Relaxed structures: LiF

In LiF, a fraction x of the Li atoms was replaced by Na. Every composition used one cell of 8 atoms with 4 of these sites, and the atoms and the lattice relaxed.

LiF (Fm-3m), relaxed in PBEsol (SIESTA):
{"group": "Fm-3m", "cell": {"a": 4.028}, "sites": [["F", "4b", 0, 0, 0.5], ["Li", "4a", 0, 0, 0]]}

NaLi3F4 (Pm-3m), relaxed in PBE (our DFT code):
{"group": "Pm-3m", "cell": {"a": 4.285}, "sites": [["F", "1b", 0.5, 0.5, 0.5], ["F", "3d", 0, 0, 0.5], ["Li", "3c", 0, 0.5, 0.5], ["Na", "1a", 0, 0, 0]]}

NaLi3F4 (Pm-3m), relaxed in r2SCAN (our DFT code):
{"group": "Pm-3m", "cell": {"a": 4.204}, "sites": [["F", "1b", 0.5, 0.5, 0.5], ["F", "3d", 0, 0, 0.5], ["Li", "3c", 0, 0.5, 0.5], ["Na", "1a", 0, 0, 0]]}

NaLi3F4 (Pm-3m), relaxed in PBEsol (SIESTA):
{"group": "Pm-3m", "cell": {"a": 4.239}, "sites": [["F", "1b", 0.5, 0.5, 0.5], ["F", "3d", 0, 0, 0.5], ["Li", "3c", 0, 0.5, 0.5], ["Na", "1a", 0, 0, 0]]}

Na3LiF4 (Pm-3m), unstable to distortion according to a learned potential, relaxed in PBE (our DFT code):
{"group": "Pm-3m", "cell": {"a": 4.586}, "sites": [["F", "1a", 0, 0, 0], ["F", "3c", 0, 0.5, 0.5], ["Li", "1b", 0.5, 0.5, 0.5], ["Na", "3d", 0, 0, 0.5]]}

Na3LiF4 (Pm-3m), unstable to distortion according to a learned potential, relaxed in r2SCAN (our DFT code):
{"group": "Pm-3m", "cell": {"a": 4.489}, "sites": [["F", "1a", 0, 0, 0], ["F", "3c", 0, 0.5, 0.5], ["Li", "1b", 0.5, 0.5, 0.5], ["Na", "3d", 0, 0, 0.5]]}

Na3LiF4 (Pm-3m), unstable to distortion according to a learned potential, relaxed in PBEsol (SIESTA):
{"group": "Pm-3m", "cell": {"a": 4.527}, "sites": [["F", "1a", 0, 0, 0], ["F", "3c", 0, 0.5, 0.5], ["Li", "1b", 0.5, 0.5, 0.5], ["Na", "3d", 0, 0, 0.5]]}

NaF (Fm-3m), relaxed in PBE (our DFT code):
{"group": "Fm-3m", "cell": {"a": 4.701}, "sites": [["F", "4b", 0, 0, 0.5], ["Na", "4a", 0, 0, 0]]}
